Relaxed structures: BaCeO3

In BaCeO3, every Ce atom was replaced by Ta or Ir. Each began in the structure of BaCeO3, and the atoms and the lattice relaxed within its symmetry.

BaCeO3 (Pm-3m), unstable to distortion according to a learned potential, relaxed in r2SCAN (VASP):
{"group": "Pm-3m", "cell": {"a": 4.441}, "sites": [["Ba", "1b", 0.5, 0.5, 0.5], ["Ce", "1a", 0, 0, 0], ["O", "3d", 0, 0, 0.5]]}

BaCeO3 (Pm-3m), unstable to distortion according to a learned potential, relaxed in PBEsol (GPAW):
{"group": "Pm-3m", "cell": {"a": 4.423}, "sites": [["Ba", "1b", 0.5, 0.5, 0.5], ["Ce", "1a", 0, 0, 0], ["O", "3d", 0, 0, 0.5]]}

BaIrO3 (Pm-3m), unstable to distortion according to a learned potential, relaxed in r2SCAN (VASP):
{"group": "Pm-3m", "cell": {"a": 4.039}, "sites": [["Ba", "1b", 0.5, 0.5, 0.5], ["Ir", "1a", 0, 0, 0], ["O", "3d", 0, 0, 0.5]]}

BaIrO3 (Pm-3m), unstable to distortion according to a learned potential, relaxed in PBEsol (GPAW):
{"group": "Pm-3m", "cell": {"a": 4.006}, "sites": [["Ba", "1b", 0.5, 0.5, 0.5], ["Ir", "1a", 0, 0, 0], ["O", "3d", 0, 0, 0.5]]}

BaTaO3 (Pm-3m), held on the lattice of BaCeO3, relaxed in r2SCAN (VASP):
{"group": "Pm-3m", "cell": {"a": 4.442}, "sites": [["Ba", "1b", 0.5, 0.5, 0.5], ["O", "3d", 0, 0, 0.5], ["Ta", "1a", 0, 0, 0]]}

BaTaO3 (Pm-3m), held on the lattice of BaCeO3, relaxed in PBEsol (GPAW):
{"group": "Pm-3m", "cell": {"a": 4.423}, "sites": [["Ba", "1b", 0.5, 0.5, 0.5], ["O", "3d", 0, 0, 0.5], ["Ta", "1a", 0, 0, 0]]}
